Crystal record: GeIn2Te4 (I-4)

The starting structure is a calculated one from the Open Quantum Materials Database.

How was it computed?
HSE06: hybrid DFT (VASP), gave the structure
r2SCAN: meta-GGA DFT (VASP), relaxed for itself
PET-MAD-S 1.6: machine-learned potential, relaxed for itself

Computing times, on virtual CPUs of a shared Intel Xeon server
Method | k-points | One run
HSE06 (VASP) | 3×3×3 | 5.5 min on 12 CPUs
r2SCAN (VASP) | 6×6×6 | 4.7 min on 2 CPUs
revTPSS (VASP) | 6×6×6 | 11 min on 2 CPUs
TASK (VASP) | 6×6×6 | 23 min on 2 CPUs
M06-2X (VASP) | 3×3×3 | 5.1 min on 8 CPUs
PET-MAD-S 1.6 | n/a | under 1 s on 1 CPU
One run is the wall time to compute the 7-atom cell from scratch, at fixed geometry with those k-points, plus any analysis of its bands, orbitals and charges, which differs between methods. Semilocal runs correct the energies, forces and stresses of HSE06 (VASP) for a coarse k-mesh, and a single run's time leaves them out.

A machine-learned potential finds that this structure, once disturbed, distorts and gains at least 10 meV per atom. Spin-orbit coupling is left out of the properties listed below, though the crystal holds Te. The HSE06 k-mesh is coarse, which can put its gap about 0.05 eV off.

Where are the atoms?
data_GeIn2Te4
_symmetry_space_group_name_H-M 'I-4'
_symmetry_Int_Tables_number 82
_cell_length_a 6.51
_cell_length_b 6.51
_cell_length_c 12.41
_cell_angle_alpha 90
_cell_angle_beta 90
_cell_angle_gamma 90
loop_
_atom_site_label
_atom_site_fract_x
_atom_site_fract_y
_atom_site_fract_z
Ge1 0 0 0.5
In1 0 0 0
In2 0.5 0 0.25
Te1 0.2268 0.2577 0.1376

What does the calculation predict?
Property | Method and value
Band gap (eV) | HSE06 gives 1.08, r2SCAN gives 0.79
Formation energy (eV/atom) | HSE06 gives −0.245, r2SCAN gives −0.252, PET-MAD-S 1.6 gives −0.269
Volume per atom (Å³) | HSE06 gives 37.57, r2SCAN gives 37.39, PET-MAD-S 1.6 gives 37.58
Harmonic-mean electron mass (m_e) | HSE06 gives 0.553

In HSE06 the gap is indirect. M06-2X typically makes a semiconductor's gap 2.3 eV too wide. The hybrid M06-2X in the program VASP disagrees on the band gap, giving 3.04 eV. PBEsol in the program VASP disagrees on the harmonic-mean electron mass, giving 0.250 m_e.

What is known of its stability?
At 0 K, PET-MAD-S 1.6 finds it unstable against strain.